Relaxed structures: IrMoO5

Films of IrMoO5 with (110) faces were cut to different thicknesses. Each has the bulk's composition, and bare surfaces. Indices refer to the conventional cell of the ordered crystal (Amm2). The in-plane lattice was held at the bulk's, and all atoms relaxed.

The (110) surface of IrMoO5 (Amm2), 4.1 Å film, relaxed in PBEsol (Quantum ESPRESSO):
21
Lattice="12.3175 0 0 0 5.4088 0 0 0 15.707" pbc="T T F"
O 7.04 0.595 5.451
O 9.651 0.705 5.853
O 0.353 1.162 6.315
O 5.222 2.967 6.501
Mo 8.077 0.625 6.766
O 0.253 3.632 7.064
Ir 11.116 0.572 7.261
Mo 0.985 2.11 7.853
O 2.809 2.11 7.853
Ir 4.68 2.11 7.853
O 7.618 2.11 7.853
O 10.2 2.11 7.853
O 7.1 4.815 7.853
O 9.44 4.815 7.853
Ir 11.116 3.649 8.446
O 0.253 0.589 8.643
Mo 8.077 3.596 8.941
O 5.222 1.254 9.206
O 0.353 3.059 9.392
O 9.651 3.515 9.854
O 7.04 3.625 10.256

The (110) surface of IrMoO5 (Amm2), 6.8 Å film, relaxed in PBEsol (Quantum ESPRESSO):
35
Lattice="12.3175 0 0 0 5.4088 0 0 0 18.414" pbc="T T F"
O 6.675 0.499 5.216
O 4.62 2.393 6.154
O 9.242 0.965 6.34
O 0.657 0.799 6.626
O 1.371 3.332 6.615
Mo 7.505 0.812 6.651
Ir 11.131 0.666 6.839
O 10.759 4.491 7.527
O 6.905 2.311 7.644
O 11.385 2.34 7.624
Ir 4.863 2.037 7.823
Mo 1.27 2.165 7.862
O 7.298 4.95 7.902
O 2.998 1.82 8.153
O 0.75 0.813 9.207
O 5.137 0.813 9.207
O 0.629 3.517 9.207
O 5.308 3.517 9.207
Mo 7.287 3.517 9.207
O 9.053 3.517 9.207
Ir 10.956 3.517 9.207
O 2.998 5.214 10.261
O 7.298 2.084 10.512
Mo 1.27 4.87 10.552
Ir 4.863 4.997 10.591
O 6.905 4.723 10.77
O 11.385 4.694 10.79
O 10.759 2.543 10.887
Ir 11.131 0.959 11.575
O 0.657 0.826 11.788
Mo 7.505 0.814 11.763
O 1.371 3.702 11.799
O 9.242 0.66 12.074
O 4.62 4.641 12.26
O 6.675 1.126 13.198
